Computed properties of OsPdP (F-43m)

This crystal was modelled from RuPdAs (F-43m) by replacing Ru by Os, then replacing As by P.

Method
The geometry is from r2SCAN (our DFT code, 500 eV cutoff) under symmetry constraints. Single-point runs followed with RPA@r2SCAN (VASP). Values from the hybrid HSE06 (our DFT code) and r2SCAN+SOC (our DFT code) follow a separate relaxation.

Computing times, on virtual CPUs of a shared Intel Xeon server
Method | k-points | One run
r2SCAN (our DFT code) | 12×12×12 | 63 s on 1 CPU
r2SCAN-L (VASP) | 12×12×12 | not given
r2SCAN+SOC (our DFT code) | 12×12×12 | 2.3 min on 1 CPU
HSE06 (our DFT code) | 10×10×10 | 1.7 min on 4 CPUs
RPA@r2SCAN (VASP) | n/a | not given
PBEsol+DMFT (w2dynamics) | 18×18×18 | not given
One run is the wall time to compute the 3-atom cell from scratch, at fixed geometry with those k-points, plus any analysis of its bands, orbitals and charges, which differs between methods. The RPA's time for a cell covers about twenty starts of its program, on the primitive cell and several k-meshes, which count as one run. DMFT's k-points and times are for primitive cells, which can have fewer atoms, and one run covers its bands and all the iterations of its loop.

The formation energy's elemental references include orthorhombic P. The RPA's numerical error is about 5 meV per atom in a crystal with a clear gap and 15 in one without, or at times three times that, so it doesn't resolve smaller differences. The Fermi velocity is from interpolated bands, which at times puts it 10 to 20% too low. HSE06 tends to make a metal's bands too wide and its moments too large, so a GGA is often nearer to measurement. The density of states is a broadened average over interpolated bands, and can be 20% or more from the value at the Fermi level itself.

Structure
The crystal is cubic, F-43m (No. 216), with a = 5.573 Å. Its sites are P 4c (1/4, 1/4, 1/4); Os 4a (0, 0, 0); Pd 4b (0, 0, 1/2).

Properties
Formation energy (eV/atom): r2SCAN gives −0.228, HSE06 gives −0.295, r2SCAN+SOC gives −0.209, RPA@r2SCAN gives −0.132
Volume per atom (Å³): r2SCAN gives 14.43, HSE06 gives 14.23, r2SCAN+SOC gives 14.45
Bulk modulus (GPa): HSE06 gives 264
Density of states at E_F (states/eV per atom): r2SCAN gives 0.36, HSE06 gives 0.29, r2SCAN+SOC gives 0.38
Shear modulus (GPa): HSE06 gives 110
Debye temperature from elasticity (K): HSE06 gives 404
Highest phonon at Γ (cm⁻¹): r2SCAN gives 333, HSE06 gives 340
Mean Fermi velocity (10⁵ m/s): r2SCAN gives 8.5, HSE06 gives 10.3, r2SCAN+SOC gives 7.7

It has no band gap in r2SCAN, and the states at the Fermi level are mainly Os d. It has none in HSE06 either. Dynamical mean-field theory (PBEsol+DMFT in w2dynamics; U = 5.1 eV and J = 0.7 eV on Pd d; a static U of 2 eV on P p) describes the paramagnet at 600 K. Such results depend on U and J, and some true Mott insulators stay metals. The paramagnet is a Fermi liquid. It has a mass enhancement of 1.0 and no large unscreened d moment.

Stability
At 0 K, r2SCAN finds no imaginary vibration at the zone centre.